Relaxed structures: V2Ti3Si4

Biaxial strain was applied to V2Ti3Si4 in the (001) plane. Positive strain is tensile. Indices refer to the conventional cell of the ordered crystal (P21/c). The atoms and the rest of the lattice relaxed, so that the only stress is the imposed one.

V2Ti3Si4 (P21/c), -0.75% biaxial strain in the (001) plane, relaxed in r2SCAN (VASP):
{"group": "P2_1/c", "cell": {"a": 6.52, "b": 6.545, "c": 6.339, "beta": 109.11}, "sites": [["Si", "4e", 0.0259, 0.6303, 0.133], ["Si", "4e", 0.4272, 0.0274, 0.1553], ["Ti", "2a", 0, 0, 0], ["Ti", "4e", 0.2502, 0.1823, 0.7585], ["V", "4e", 0.3128, 0.674, 0.9449]]}

V2Ti3Si4 (P21/c), -0.75% biaxial strain in the (001) plane, relaxed in PBEsol (Quantum ESPRESSO):
{"group": "P2_1/c", "cell": {"a": 6.484, "b": 6.503, "c": 6.3, "beta": 109.26}, "sites": [["Si", "4e", 0.0279, 0.6316, 0.1341], ["Si", "4e", 0.4267, 0.0272, 0.1561], ["Ti", "2a", 0, 0, 0], ["Ti", "4e", 0.2495, 0.1825, 0.7589], ["V", "4e", 0.3143, 0.6735, 0.9458]]}

V2Ti3Si4 (P21/c), +0.75% biaxial strain in the (001) plane, relaxed in r2SCAN (VASP):
{"group": "P2_1/c", "cell": {"a": 6.619, "b": 6.644, "c": 6.31, "beta": 109.51}, "sites": [["Si", "4e", 0.0271, 0.6308, 0.1332], ["Si", "4e", 0.4277, 0.027, 0.1576], ["Ti", "2a", 0, 0, 0], ["Ti", "4e", 0.2503, 0.1826, 0.7593], ["V", "4e", 0.3132, 0.6747, 0.9463]]}

V2Ti3Si4 (P21/c), +0.75% biaxial strain in the (001) plane, relaxed in PBEsol (Quantum ESPRESSO):
{"group": "P2_1/c", "cell": {"a": 6.582, "b": 6.602, "c": 6.268, "beta": 109.61}, "sites": [["Si", "4e", 0.0293, 0.6323, 0.1344], ["Si", "4e", 0.4271, 0.0267, 0.1583], ["Ti", "2a", 0, 0, 0], ["Ti", "4e", 0.2494, 0.1828, 0.7596], ["V", "4e", 0.3149, 0.6746, 0.9473]]}

V2Ti3Si4 (P21/c), +1.5% biaxial strain in the (001) plane, relaxed in r2SCAN (VASP):
{"group": "P2_1/c", "cell": {"a": 6.668, "b": 6.694, "c": 6.295, "beta": 109.69}, "sites": [["Si", "4e", 0.0278, 0.6312, 0.1333], ["Si", "4e", 0.428, 0.0268, 0.1587], ["Ti", "2a", 0, 0, 0], ["Ti", "4e", 0.2503, 0.1828, 0.7596], ["V", "4e", 0.3135, 0.6752, 0.9469]]}

V2Ti3Si4 (P21/c), +1.5% biaxial strain in the (001) plane, relaxed in PBEsol (Quantum ESPRESSO):
{"group": "P2_1/c", "cell": {"a": 6.631, "b": 6.651, "c": 6.253, "beta": 109.77}, "sites": [["Si", "4e", 0.0301, 0.6328, 0.1345], ["Si", "4e", 0.4273, 0.0264, 0.1593], ["Ti", "2a", 0, 0, 0], ["Ti", "4e", 0.2494, 0.183, 0.7599], ["V", "4e", 0.3154, 0.6753, 0.948]]}

V2Ti3Si4 (P21/c), +1.5% biaxial strain in the (001) plane, other dimensions held, relaxed in r2SCAN (VASP):
{"group": "P2_1/c", "cell": {"a": 6.668, "b": 6.694, "c": 6.335, "beta": 109.59}, "sites": [["Si", "4e", 0.0269, 0.6308, 0.1333], ["Si", "4e", 0.4275, 0.0267, 0.158], ["Ti", "2a", 0, 0, 0], ["Ti", "4e", 0.2503, 0.1825, 0.7594], ["V", "4e", 0.3129, 0.6751, 0.947]]}

V2Ti3Si4 (P21/c), +1.5% biaxial strain in the (001) plane, other dimensions held, relaxed in PBEsol (Quantum ESPRESSO):
{"group": "P2_1/c", "cell": {"a": 6.631, "b": 6.651, "c": 6.294, "beta": 109.71}, "sites": [["Si", "4e", 0.0293, 0.6324, 0.1345], ["Si", "4e", 0.4269, 0.0263, 0.1587], ["Ti", "2a", 0, 0, 0], ["Ti", "4e", 0.2495, 0.1828, 0.7597], ["V", "4e", 0.3147, 0.675, 0.9481]]}
